Relaxed structures: TaW6Mo

One point defect at a time was put into TaW6Mo: Ta vacancy; Mo-on-Ta antisite. The perfect cell has 32 atoms. Its lattice was held, and the atoms relaxed.

A neutral Ta vacancy in TaW6Mo (P2/m), 32-atom cell, relaxed in PBEsol (Quantum ESPRESSO):
{"group": "C2/m", "cell": {"a": 10.957, "b": 8.944, "c": 10.489, "beta": 100.03}, "sites": [["Mo", "2c", 0, 0, 0.5], ["Mo", "2d", 0, 0.5, 0.5], ["Mo", "4i", 0.2492, 0, 0.4999], ["Ta", "2b", 0, 0.5, 0], ["Ta", "4i", 0.2403, 0, 0.9997], ["W", "4i", 0.1219, 0, 0.7477], ["W", "4i", 0.1241, 0.5, 0.7483], ["W", "4i", 0.1255, 0, 0.2493], ["W", "4i", 0.1269, 0.5, 0.2518], ["W", "8j", 0.0624, 0.2496, 0.3756], ["W", "8j", 0.0627, 0.2479, 0.8757], ["W", "8j", 0.1864, 0.2506, 0.1265], ["W", "8j", 0.1871, 0.2499, 0.6231]]}

A neutral Mo-on-Ta antisite in TaW6Mo (P2/m), 32-atom cell, relaxed in PBEsol (Quantum ESPRESSO):
{"group": "C2/m", "cell": {"a": 10.957, "b": 8.944, "c": 10.489, "beta": 100.03}, "sites": [["Mo", "2a", 0, 0, 0], ["Mo", "2c", 0, 0, 0.5], ["Mo", "2d", 0, 0.5, 0.5], ["Mo", "4i", 0.2499, 0, 0.5003], ["Ta", "2b", 0, 0.5, 0], ["Ta", "4i", 0.2479, 0, 0.0002], ["W", "4i", 0.1232, 0, 0.7474], ["W", "4i", 0.1237, 0.5, 0.7473], ["W", "4i", 0.1258, 0, 0.2513], ["W", "4i", 0.1265, 0.5, 0.2523], ["W", "8j", 0.0625, 0.2496, 0.3763], ["W", "8j", 0.0626, 0.2487, 0.8736], ["W", "8j", 0.1874, 0.2502, 0.1273], ["W", "8j", 0.1874, 0.2502, 0.6236]]}
